Cubic La4AsP3 from first principles

This crystal was built from LaP (Fm-3m) by replacing 25% of the P by As in an ordered pattern.

How was it computed?
The geometry is from PBEsol (VASP, 450 eV cutoff) under symmetry constraints. Values from the machine-learned potential PET-OMAD-S follow a separate relaxation.

Computing times, on virtual CPUs of a shared Intel Xeon server
Method | k-points | One run
PBEsol (VASP) | 7×7×7 | 2.4 min on 1 CPU
PET-OMAD-S | n/a | under 1 s on 1 CPU
One run is the wall time to compute the 8-atom cell from scratch, at fixed geometry with those k-points, plus any analysis of its bands, orbitals and charges, which differs between methods.

The formation energy's elemental references include orthorhombic P. The thermal expansion is from quasi-harmonic theory to first order, for the perfect crystal. Against 85 measured crystals, PBEsol's mean coefficient was typically 8% off in insulators and 12% in metals, mostly too low, and one time in ten a quarter off or more. The phonons were computed in supercells, with k-meshes of their own. The learned potential's expansion is only a rough guide: typically 10% off PBEsol's, and at times a third or more. The heat capacity is that of harmonic phonons and any free electrons at the static lattice, with the work of expansion. Against 97 measured crystals, PBEsol's heat capacity was typically 1.5% off, and one time in ten 5% or more.

Where are the atoms?
The crystal is cubic (Pm-3m). Its primitive cell in extended XYZ format, in Å:
8
Lattice="0 0 6.0104 6.0104 0 0 0 6.0104 0" pbc="T T T"
As 3.005 3.005 3.005
P 0 0 3.005
P 3.005 0 0
P 0 3.005 0
La 0 0 0
La 3.005 3.005 0
La 0 3.005 3.005
La 3.005 0 3.005

What does the calculation predict?
Formation energy (eV/atom): PBEsol gives −1.551, PET-OMAD-S gives −1.400
Volume per atom (Å³): PBEsol gives 27.14, PET-OMAD-S gives 27.52
Mean linear thermal expansion coefficient at 300 K (10⁻⁶/K): PBEsol gives 9.24, PET-OMAD-S gives 13.24
Heat capacity at constant pressure at 300 K (J/(K·mol of atoms)): PBEsol gives 24.0, PET-OMAD-S gives 24.6

It has no band gap in PBEsol. LDA in the program GPAW has no result, as it didn't converge within the allowed steps.

What is known of its stability?
At 0 K, PBEsol finds no imaginary vibration at the zone centre. Its PBEsol energy of mixing from LaP and LaAs in the Fm-3m structure is +6 meV/atom.